Computed properties of YNi2Pt3 (Cmmm)

This crystal was built from YNi5 (P6/mmm) by replacing 60% of the Ni by Pt in an ordered pattern.

Method
PBEsol: plane-wave DFT (GPAW), gave the structure
PET-OMat-S: machine-learned potential, relaxed for itself
r2SCAN: meta-GGA DFT (VASP), at the PBEsol geometry
LDA: plane-wave DFT (VASP), relaxed for itself

Computing times, on virtual CPUs of a shared server
Method | k-points | One run
PBEsol (GPAW) | 9×9×10 | 5.8 min on 8 CPUs
LDA (VASP) | 9×9×10 | not given
r2SCAN (VASP) | 9×9×10 | not given
PET-OMat-S | n/a | under 1 s on 1 CPU
One run is the wall time to compute the 6-atom cell from scratch, at fixed geometry with those k-points, plus any analysis of its bands, orbitals and charges, which differs between methods.

The density of states is a broadened average over interpolated bands, and can be 20% or more from the value at the Fermi level itself. The spins were started parallel, and another order may lie lower.

Properties
Formation energy (eV/atom): PBEsol gives −0.599, PET-OMat-S gives −0.627, LDA gives −0.616
Spin moment per atom (μB): PBEsol gives 0.03, r2SCAN gives 0.24, LDA gives 0.00
Volume per atom (Å³): PBEsol gives 15.83, PET-OMat-S gives 16.43, LDA gives 15.50
Bulk modulus (GPa): PET-OMat-S gives 166
Density of states within 0.4 eV of E_F (states/eV per atom): PBEsol gives 0.94, r2SCAN gives 0.73, LDA gives 0.91

It has no band gap in PBEsol, and the states at the Fermi level are mainly Ni d and Pt d.

Stability
At 0 K, PET-OMat-S finds no imaginary vibration in a supercell of 48 atoms. Its PBEsol energy of mixing from YNi5 and YPt5 in the P6/mmm structure is −76 meV/atom.

Structure
The crystal is orthorhombic (Cmmm). Its primitive cell in extended XYZ format, in Å:
6
Lattice="5.1609 0.1275 0 -2.4701 4.2783 0 0 0 4.24" pbc="T T T"
Pt -1.235 2.139 2.12
Pt 0.162 2.946 0
Pt 2.529 1.46 0
Ni 2.58 0.064 2.12
Ni 1.345 2.203 2.12
Y 0 0 0